Relaxed structures: Ta2Mo2O11

A uniaxial stress strained Ta2Mo2O11 along [11-20]. Positive strain is tensile. Indices refer to the conventional cell of the ordered crystal (R-3m). The atoms and the rest of the lattice relaxed, so that the only stress is the imposed one.

Ta2Mo2O11 (R-3m), +0.75% uniaxial strain along [11-20], relaxed in PBE+D3(BJ) (VASP):
{"group": "C2/m", "cell": {"a": 9.807, "b": 5.72, "c": 9.006, "beta": 111.27}, "sites": [["Mo", "4i", 0.1128, 0, 0.3444], ["O", "2b", 0, 0.5, 0], ["O", "4e", 0.25, 0.25, 0], ["O", "4i", 0.1808, 0, 0.5483], ["O", "4i", 0.2387, 0.5, 0.7273], ["O", "8j", 0.0042, 0.2576, 0.2724], ["Ta", "4i", 0.1278, 0.5, 0.8813]]}

Ta2Mo2O11 (R-3m), +1.5% uniaxial strain along [11-20], relaxed in PBE+D3(BJ) (VASP):
{"group": "C2/m", "cell": {"a": 9.779, "b": 5.763, "c": 8.97, "beta": 111.27}, "sites": [["Mo", "4i", 0.1108, 0, 0.3443], ["O", "2b", 0, 0.5, 0], ["O", "4e", 0.25, 0.25, 0], ["O", "4i", 0.179, 0, 0.549], ["O", "4i", 0.2398, 0.5, 0.727], ["O", "8j", 0.0034, 0.2576, 0.2724], ["Ta", "4i", 0.1284, 0.5, 0.8813]]}

Ta2Mo2O11 (R-3m), +2.25% uniaxial strain along [11-20], relaxed in PBE+D3(BJ) (VASP):
{"group": "C2/m", "cell": {"a": 9.751, "b": 5.805, "c": 8.933, "beta": 111.28}, "sites": [["Mo", "4i", 0.1087, 0, 0.3443], ["O", "2b", 0, 0.5, 0], ["O", "4e", 0.25, 0.25, 0], ["O", "4i", 0.1772, 0, 0.5498], ["O", "4i", 0.241, 0.5, 0.7266], ["O", "8j", 0.0027, 0.2577, 0.2725], ["Ta", "4i", 0.1291, 0.5, 0.8813]]}

Ta2Mo2O11 (R-3m), +2.25% uniaxial strain along [11-20], other dimensions held, relaxed in PBE+D3(BJ) (VASP):
{"group": "C2/m", "cell": {"a": 9.834, "b": 5.805, "c": 9.041, "beta": 111.26}, "sites": [["Mo", "4i", 0.1089, 0, 0.339], ["O", "2b", 0, 0.5, 0], ["O", "4e", 0.25, 0.25, 0], ["O", "4i", 0.1768, 0, 0.5419], ["O", "4i", 0.2419, 0.5, 0.7313], ["O", "8j", 0.0021, 0.2568, 0.2684], ["Ta", "4i", 0.1291, 0.5, 0.8831]]}
